Relaxed structures: In3GaP4

One point defect at a time was put into In3GaP4: Ga-on-P antisite (site 2 of 4); Ga-on-P antisite (site 3 of 4); Ga-on-In antisite (site 2 of 3). The perfect cell has 32 atoms. Its lattice was held, and the atoms relaxed.

A neutral Ga-on-P antisite (site 2 of 4) in In3GaP4 (Cm), 32-atom cell, relaxed in PBE (VASP):
32
Lattice="0 8.2488 0 3.3439 4.1244 -6.3167 -12.0045 4.1244 -6.3155" pbc="T T T"
P -6.979 10.311 -10.363
Ga -7.1 14.435 -10.384
In -6.639 8.276 -8.857
In -6.639 12.346 -8.857
Ga -3.204 6.187 -8.437
Ga -3.145 10.311 -8.419
P -4.333 8.273 -7.753
P -4.333 12.349 -7.753
P -1.065 6.187 -7.331
P -8.729 8.244 -7.326
P -1.015 10.311 -7.306
P -8.729 12.378 -7.326
In -0.846 4.142 -5.821
In -8.496 6.187 -5.809
In -0.846 8.231 -5.821
In -8.454 10.311 -5.827
In 2.683 10.311 -5.324
In -4.896 4.127 -5.22
In 2.76 6.187 -5.247
In -4.896 8.246 -5.22
P 1.381 4.14 -4.55
P -6.256 6.187 -4.512
P 1.381 8.233 -4.55
P -6.242 10.311 -4.52
P -2.647 4.114 -4.049
P -2.647 8.259 -4.049
In -2.378 2.062 -2.588
In -2.38 6.187 -2.629
Ga 1.12 4.128 -2.153
Ga 1.12 8.245 -2.153
P -0.043 2.062 -1.479
P -0.064 6.187 -1.538

A neutral Ga-on-P antisite (site 3 of 4) in In3GaP4 (Cm), 32-atom cell, relaxed in PBE (VASP):
32
Lattice="0 8.2488 0 3.3439 4.1244 -6.3167 -12.0045 4.1244 -6.3155" pbc="T T T"
In -9.222 10.311 -11.566
In -9.224 14.435 -11.555
P -6.963 10.311 -10.373
P -6.963 14.435 -10.416
In -6.735 8.228 -8.937
In -6.735 12.394 -8.937
Ga -3.205 10.311 -8.432
Ga -3.135 6.187 -8.323
P -4.391 8.248 -7.807
P -4.391 12.374 -7.807
P -8.766 8.219 -7.362
P -8.766 12.403 -7.362
P -1.058 10.311 -7.308
P -1.027 6.187 -7.227
In -8.52 10.311 -5.927
In -0.788 4.1 -5.788
In -8.5 6.187 -5.832
In -0.788 8.273 -5.788
In -4.846 4.147 -5.251
In -4.846 8.227 -5.251
P 1.437 4.122 -4.526
P -6.258 6.187 -4.523
P 1.437 8.251 -4.526
Ga -6.373 10.311 -4.494
P -2.618 4.143 -4.04
P -2.618 8.23 -4.04
In -2.424 2.062 -2.591
In -2.364 6.187 -2.561
Ga 1.106 4.102 -2.143
Ga 1.106 8.271 -2.143
P -0.091 2.062 -1.49
P -0.036 6.187 -1.471

A neutral Ga-on-In antisite (site 2 of 3) in In3GaP4 (Cm), 32-atom cell, relaxed in PBE (VASP):
32
Lattice="0 8.2488 0 3.3439 4.1244 -6.3167 -12.0045 4.1244 -6.3155" pbc="T T T"
Ga -9.225 10.311 -11.561
P -7.094 10.311 -10.442
P -6.972 14.435 -10.373
In -6.75 8.27 -8.941
In -6.75 12.352 -8.941
Ga -3.222 6.187 -8.447
Ga -10.874 8.261 -8.43
Ga -3.189 10.311 -8.427
Ga -10.874 12.361 -8.43
P -4.406 8.259 -7.815
P -4.406 12.363 -7.815
P -1.076 6.187 -7.317
P -8.73 8.249 -7.304
P -1.039 10.311 -7.289
P -8.73 12.373 -7.304
In -0.775 4.143 -5.805
In -8.515 6.187 -5.8
In -0.775 8.23 -5.805
In -8.486 10.311 -5.807
In -4.892 4.126 -5.255
In -4.892 8.248 -5.255
In 2.777 10.311 -5.253
P 1.501 4.215 -4.546
P -6.257 6.187 -4.516
P 1.501 8.158 -4.546
P -6.243 10.311 -4.524
P -2.624 4.116 -4.061
P -2.624 8.258 -4.061
In -2.387 2.062 -2.574
In -2.4 6.187 -2.609
P -0.066 6.187 -1.486
P -0.076 2.062 -1.378
